Relaxed structures: CaBiO2I

Films of CaBiO2I with (110) faces were cut to different thicknesses. Each has the bulk's composition, and bare surfaces. Indices refer to the conventional cell of the ordered crystal (Cmcm). On the tetragonal axes of the simpler crystal in which Ca and Bi aren't told apart, (110) is of the type {112}. The in-plane lattice was held at the bulk's, and all atoms relaxed.

CaBiO2I (Cmcm), relaxed in r2SCAN+rVV10:
{"group": "Cmcm", "cell": {"a": 5.72, "b": 13.121, "c": 5.649}, "sites": [["Bi", "4c", 0, 0.4209, 0.75], ["Ca", "4c", 0, 0.0825, 0.75], ["I", "4c", 0, 0.2444, 0.25], ["O", "8e", 0.2386, 0.5, 0]]}

The (110) surface of CaBiO2I (Cmcm), 5.2 Å film, relaxed in HSE06:
10
Lattice="5.6455 0.0002 0 -0.0003 7.3037 0 0 0 17.3722" pbc="T T F"
I 4.233 4.366 6.893
Ca 1.411 5.994 7.327
O 0.059 0.322 7.682
O 2.763 0.322 7.682
Bi 1.411 1.971 8.124
Bi 4.234 0.364 9.248
O 2.882 2.013 9.69
O 5.585 2.013 9.69
Ca 4.234 3.645 10.045
I 1.411 5.273 10.479

The (110) surface of CaBiO2I (Cmcm), 5.2 Å film, relaxed in PBEsol:
10
Lattice="5.6392 0.0002 0 -0.0003 7.1309 0 0 0 17.3722" pbc="T T F"
I 4.229 4.236 6.978
Ca 1.409 5.846 7.292
O 0.056 0.335 7.621
O 2.763 0.335 7.621
Bi 1.409 1.979 8.162
Bi 4.229 0.3 9.21
O 2.875 1.945 9.751
O 5.582 1.945 9.751
Ca 4.229 3.565 10.08
I 1.409 5.175 10.395

The (110) surface of CaBiO2I (Cmcm), 5.2 Å film, relaxed in r2SCAN:
10
Lattice="5.665 0.0002 0 -0.0003 7.2655 0 0 0 17.3722" pbc="T T F"
I 4.248 4.332 6.91
Ca 1.416 5.953 7.313
O 0.059 0.32 7.663
O 2.773 0.32 7.663
Bi 1.416 1.975 8.131
Bi 4.248 0.348 9.241
O 2.891 2.002 9.709
O 5.605 2.002 9.709
Ca 4.248 3.635 10.059
I 1.416 5.256 10.462

The (110) surface of CaBiO2I (Cmcm), 5.2 Å film, relaxed in r2SCAN+rVV10:
10
Lattice="5.651 0.0002 0 -0.0003 7.1566 0 0 0 17.3722" pbc="T T F"
I 4.238 4.243 6.931
Ca 1.412 5.852 7.288
O 0.057 0.326 7.645
O 2.768 0.326 7.645
Bi 1.412 1.969 8.147
Bi 4.238 0.319 9.225
O 2.882 1.962 9.727
O 5.593 1.962 9.727
Ca 4.238 3.593 10.084
I 1.412 5.201 10.442

The (110) surface of CaBiO2I (Cmcm), 10.5 Å film, relaxed in HSE06:
20
Lattice="5.6455 0.0002 0 -0.0003 7.3037 0 0 0 22.5979" pbc="T T F"
I 4.233 4.591 6.561
Ca 1.411 6.267 6.911
O 0.067 0.579 7.5
O 2.755 0.579 7.5
Bi 1.411 2.116 8.201
Bi 4.234 0.264 9.01
O 2.824 1.802 9.873
O 5.642 1.803 9.873
I 1.411 5.278 9.977
Ca 4.233 3.284 10.933
Ca 1.41 1.385 11.665
I 4.232 6.695 12.621
O 0.001 2.867 12.725
O 2.819 2.867 12.725
Bi 1.41 4.405 13.587
Bi 4.233 2.553 14.397
O 2.888 4.09 15.098
O 5.576 4.091 15.097
Ca 4.232 5.706 15.686
I 1.41 0.078 16.037

The (110) surface of CaBiO2I (Cmcm), 10.5 Å film, relaxed in PBEsol:
20
Lattice="5.6392 0.0002 0 -0.0003 7.1309 0 0 0 22.5979" pbc="T T F"
I 4.23 4.325 6.903
Ca 1.41 6.023 7.006
O 0.063 0.504 7.494
O 2.756 0.504 7.494
Bi 1.409 2.058 8.225
Bi 4.229 0.186 9.038
O 0 1.739 9.907
O 2.818 1.738 9.907
I 1.409 5.158 10.04
Ca 4.228 3.23 10.912
Ca 1.409 1.329 11.685
I 4.228 6.532 12.558
O 2.819 2.821 12.691
O 5.638 2.82 12.691
Bi 1.408 4.373 13.559
Bi 4.228 2.501 14.373
O 2.881 4.055 15.104
O 5.574 4.055 15.104
Ca 4.227 5.667 15.592
I 1.408 0.234 15.695

The (110) surface of CaBiO2I (Cmcm), 10.5 Å film, relaxed in r2SCAN:
20
Lattice="5.665 0.0002 0 -0.0003 7.2655 0 0 0 22.5979" pbc="T T F"
I 4.251 4.488 6.668
Ca 1.418 6.191 6.933
O 0.069 0.546 7.489
O 2.766 0.547 7.488
Bi 1.417 2.096 8.196
Bi 4.249 0.241 9.014
O 2.833 1.786 9.881
O 5.663 1.787 9.88
I 1.414 5.244 9.993
Ca 4.248 3.277 10.924
Ca 1.415 1.368 11.674
I 4.249 6.667 12.605
O -0.001 2.858 12.717
O 2.83 2.859 12.717
Bi 1.414 4.404 13.584
Bi 4.246 2.549 14.402
O 2.896 4.098 15.11
O 5.594 4.099 15.109
Ca 4.245 5.719 15.665
I 1.412 0.157 15.93

The (110) surface of CaBiO2I (Cmcm), 10.5 Å film, relaxed in r2SCAN+rVV10:
20
Lattice="5.651 0.0002 0 -0.0003 7.1566 0 0 0 22.5979" pbc="T T F"
I 4.241 4.339 6.795
Ca 1.415 6.052 6.963
O 0.067 0.514 7.496
O 2.763 0.516 7.495
Bi 1.414 2.064 8.208
Bi 4.239 0.21 9.027
O 0 1.752 9.888
O 2.825 1.751 9.889
I 1.412 5.172 10.025
Ca 4.237 3.25 10.917
Ca 1.412 1.326 11.68
I 4.236 6.56 12.573
O 2.824 2.824 12.709
O 5.649 2.823 12.71
Bi 1.41 4.366 13.571
Bi 4.235 2.512 14.39
O 2.886 4.059 15.103
O 5.582 4.061 15.102
Ca 4.233 5.68 15.635
I 1.407 0.236 15.803

The (110) surface of CaBiO2I (Cmcm), 15.7 Å film, relaxed in HSE06:
30
Lattice="5.6455 0.0002 0 -0.0003 7.3037 0 0 0 27.8235" pbc="T T F"
I 4.236 4.616 6.542
Ca 1.41 6.303 6.881
O 0.067 0.61 7.475
O 2.754 0.611 7.475
Bi 1.41 2.148 8.167
Bi 4.233 0.301 8.992
O 2.823 1.845 9.845
O 5.642 1.845 9.845
I 1.407 5.302 9.935
Ca 4.233 3.366 10.848
Ca 1.41 1.428 11.641
I 4.233 6.68 12.535
O 2.821 2.977 12.663
O 5.644 2.977 12.663
Bi 1.41 4.461 13.522
Bi 4.233 2.543 14.302
O 2.821 4.027 15.16
O 5.644 4.027 15.16
I 1.409 0.324 15.288
Ca 4.232 5.576 16.183
Ca 1.41 3.638 16.976
I 4.235 1.702 17.889
O 0 5.159 17.978
O 2.819 5.159 17.978
Bi 1.409 6.703 18.831
Bi 4.232 4.856 19.656
O 2.888 6.393 20.348
O 5.576 6.394 20.348
Ca 4.232 0.701 20.942
I 1.406 2.388 21.281

The (110) surface of CaBiO2I (Cmcm), 15.7 Å film, relaxed in PBEsol:
30
Lattice="5.6392 0.0002 0 -0.0003 7.1309 0 0 0 27.8235" pbc="T T F"
I 4.227 4.347 6.914
Ca 1.409 6.051 7.003
O 0.063 0.528 7.491
O 2.757 0.528 7.491
Bi 1.41 2.084 8.21
Bi 4.229 0.217 9.044
O 0 1.774 9.896
O 2.819 1.774 9.896
I 1.41 5.187 10.033
Ca 4.229 3.295 10.861
Ca 1.409 1.355 11.669
O 2.819 2.891 12.648
O 5.637 2.891 12.648
I 4.23 6.494 12.565
Bi 1.408 4.389 13.52
Bi 4.228 2.449 14.304
O 2.817 3.947 15.176
O 5.638 3.948 15.175
I 1.406 0.344 15.259
Ca 4.227 5.484 16.154
Ca 1.407 3.544 16.962
I 4.226 1.651 17.791
O 2.817 5.064 17.928
O 5.636 5.064 17.928
Bi 1.407 6.621 18.78
Bi 4.226 4.754 19.614
O 2.879 6.31 20.333
O 5.573 6.311 20.333
Ca 4.227 0.788 20.821
I 1.409 2.491 20.909

The (110) surface of CaBiO2I (Cmcm), 15.7 Å film, relaxed in r2SCAN:
30
Lattice="5.665 0.0002 0 -0.0003 7.2655 0 0 0 27.8235" pbc="T T F"
I 4.248 4.506 6.645
Ca 1.414 6.218 6.9
O 0.065 0.57 7.461
O 2.763 0.57 7.461
Bi 1.414 2.12 8.159
Bi 4.247 0.269 8.994
O 2.831 1.821 9.85
O 5.663 1.821 9.85
I 1.414 5.264 9.952
Ca 4.247 3.349 10.84
Ca 1.415 1.401 11.644
I 4.247 6.632 12.539
O 2.831 2.953 12.652
O 5.663 2.953 12.652
Bi 1.415 4.444 13.521
Bi 4.247 2.524 14.303
O 2.831 4.014 15.171
O 5.664 4.014 15.171
I 1.415 0.336 15.284
Ca 4.247 5.566 16.18
Ca 1.415 3.618 16.984
I 4.248 1.703 17.872
O 2.831 5.147 17.974
O 5.664 5.147 17.974
Bi 1.415 6.698 18.829
Bi 4.248 4.847 19.664
O 2.898 6.398 20.362
O 5.597 6.398 20.362
Ca 4.248 0.749 20.923
I 1.414 2.461 21.178

The (110) surface of CaBiO2I (Cmcm), 15.7 Å film, relaxed in r2SCAN+rVV10:
30
Lattice="5.651 0.0002 0 -0.0003 7.1566 0 0 0 27.8235" pbc="T T F"
I 4.234 4.359 6.792
Ca 1.411 6.079 6.946
O 0.062 0.54 7.48
O 2.76 0.54 7.48
Bi 1.411 2.089 8.184
Bi 4.236 0.239 9.02
O 2.823 1.786 9.868
O 5.65 1.786 9.868
I 1.412 5.201 10.002
Ca 4.236 3.317 10.85
Ca 1.411 1.352 11.658
I 4.237 6.517 12.553
O 2.824 2.902 12.654
O 5.649 2.903 12.654
Bi 1.411 4.391 13.522
Bi 4.237 2.472 14.302
O -0.001 3.96 15.17
O 2.823 3.961 15.169
I 1.411 0.346 15.27
Ca 4.237 5.511 16.165
Ca 1.412 3.546 16.973
I 4.236 1.662 17.822
O 2.825 5.077 17.955
O 5.649 5.077 17.955
Bi 1.411 6.624 18.803
Bi 4.237 4.774 19.64
O 2.888 6.323 20.343
O 5.586 6.323 20.343
Ca 4.237 0.784 20.877
I 1.414 2.504 21.031

The (110) surface of CaBiO2I (Cmcm), 20.9 Å film, relaxed in HSE06:
40
Lattice="5.6455 0.0002 0 -0.0003 7.3037 0 0 0 33.0491" pbc="T T F"
I 4.231 4.644 6.517
Ca 1.407 6.33 6.857
O 0.063 0.637 7.453
O 2.751 0.636 7.453
Bi 1.408 2.174 8.147
Bi 4.231 0.326 8.969
O 2.821 1.869 9.825
O 5.641 1.868 9.825
I 1.407 5.328 9.91
Ca 4.231 3.388 10.831
Ca 1.409 1.453 11.62
I 4.231 6.7 12.515
O 2.819 3 12.643
O 5.643 3 12.643
Bi 1.409 4.485 13.49
Bi 4.232 2.575 14.293
O 2.819 4.065 15.136
O 5.644 4.065 15.136
I 1.409 0.341 15.248
Ca 4.232 5.657 16.092
Ca 1.409 3.681 16.957
I 4.232 1.694 17.801
O 2.822 5.274 17.913
O 5.643 5.274 17.913
Bi 1.41 6.763 18.756
Bi 4.232 4.854 19.559
O 2.822 6.339 20.406
O 5.643 6.339 20.406
I 1.41 2.639 20.534
Ca 4.233 0.582 21.429
Ca 1.41 5.951 22.218
I 4.234 4.01 23.139
O 0.001 0.167 23.224
O 2.82 0.166 23.225
Bi 1.411 1.709 24.08
Bi 4.234 7.165 24.902
O 2.89 1.399 25.596
O 5.578 1.398 25.596
Ca 4.234 3.009 26.192
I 1.41 4.694 26.532

The (110) surface of CaBiO2I (Cmcm), 20.9 Å film, relaxed in PBEsol:
40
Lattice="5.6392 0.0002 0 -0.0003 7.1309 0 0 0 33.0491" pbc="T T F"
I 4.23 4.393 6.903
Ca 1.41 6.096 6.992
O 0.064 0.573 7.481
O 2.758 0.573 7.481
Bi 1.41 2.128 8.203
Bi 4.23 0.26 9.033
O 0.001 1.815 9.888
O 2.819 1.815 9.888
I 1.409 5.231 10.024
Ca 4.229 3.33 10.862
Ca 1.41 1.388 11.66
O 2.819 2.92 12.644
O 5.638 2.919 12.644
I 4.232 6.525 12.56
Bi 1.409 4.418 13.505
Bi 4.228 2.481 14.31
O 2.817 3.984 15.166
O 5.638 3.984 15.165
I 1.405 0.375 15.257
Ca 4.227 5.55 16.104
Ca 1.408 3.568 16.946
I 4.23 1.612 17.792
O 2.818 5.134 17.883
O 5.636 5.134 17.884
Bi 1.407 6.637 18.739
Bi 4.226 4.7 19.544
O 2.816 6.198 20.405
O 5.636 6.199 20.405
I 1.403 2.593 20.489
Ca 4.226 0.598 21.389
Ca 1.406 5.787 22.187
I 4.226 3.887 23.025
O 2.816 0.172 23.161
O 5.635 0.171 23.161
Bi 1.405 1.727 24.016
Bi 4.225 6.99 24.846
O 2.878 1.414 25.568
O 5.572 1.414 25.568
Ca 4.224 3.022 26.057
I 1.405 4.724 26.147

The (110) surface of CaBiO2I (Cmcm), 20.9 Å film, relaxed in r2SCAN:
40
Lattice="5.665 0.0002 0 -0.0003 7.2655 0 0 0 33.0491" pbc="T T F"
I 4.242 4.533 6.619
Ca 1.411 6.244 6.87
O 0.063 0.595 7.433
O 2.761 0.593 7.434
Bi 1.413 2.144 8.134
Bi 4.245 0.292 8.966
O 2.831 1.842 9.824
O 5.663 1.841 9.824
I 1.416 5.287 9.921
Ca 4.247 3.368 10.818
Ca 1.415 1.423 11.618
I 4.247 6.65 12.513
O 2.831 2.972 12.628
O 5.664 2.972 12.628
Bi 1.414 4.463 13.485
Bi 4.247 2.55 14.29
O 2.83 4.046 15.143
O 5.664 4.047 15.143
I 1.415 0.353 15.243
Ca 4.247 5.638 16.093
Ca 1.414 3.652 16.956
I 4.246 1.671 17.806
O 2.831 5.243 17.906
O 5.662 5.243 17.906
Bi 1.414 6.739 18.759
Bi 4.246 4.826 19.564
O 2.83 6.318 20.421
O 5.662 6.318 20.421
I 1.414 2.64 20.536
Ca 4.246 0.602 21.431
Ca 1.414 5.922 22.231
I 4.245 4.003 23.128
O 2.83 0.182 23.226
O 5.663 0.183 23.225
Bi 1.416 1.732 24.083
Bi 4.248 7.146 24.915
O 2.9 1.431 25.615
O 5.599 1.429 25.616
Ca 4.25 3.046 26.179
I 1.419 4.757 26.43

The (110) surface of CaBiO2I (Cmcm), 20.9 Å film, relaxed in r2SCAN+rVV10:
40
Lattice="5.651 0.0002 0 -0.0003 7.1566 0 0 0 33.0491" pbc="T T F"
I 4.228 4.391 6.776
Ca 1.406 6.111 6.926
O 0.058 0.571 7.462
O 2.757 0.569 7.464
Bi 1.409 2.118 8.169
Bi 4.235 0.267 9.002
O 2.823 1.813 9.852
O 5.65 1.811 9.853
I 1.413 5.228 9.982
Ca 4.237 3.34 10.84
Ca 1.411 1.377 11.642
I 4.238 6.54 12.538
O 2.825 2.924 12.641
O 5.65 2.925 12.641
Bi 1.411 4.413 13.498
Bi 4.237 2.498 14.299
I 1.412 0.372 15.248
O 2.823 3.991 15.151
O 5.65 3.992 15.151
Ca 4.236 5.578 16.097
Ca 1.411 3.573 16.952
I 4.235 1.622 17.801
O 2.823 5.159 17.898
O 5.648 5.159 17.898
Bi 1.41 6.652 18.75
Bi 4.236 4.737 19.551
O 2.822 6.226 20.409
O 5.648 6.226 20.408
I 1.408 2.61 20.511
Ca 4.236 0.617 21.407
Ca 1.41 5.81 22.209
I 4.233 3.923 23.067
O 2.824 0.181 23.197
O 5.648 0.183 23.196
Bi 1.412 1.727 24.047
Bi 4.238 7.032 24.88
O 2.891 1.425 25.586
O 5.589 1.423 25.587
Ca 4.241 3.04 26.123
I 1.419 4.759 26.273
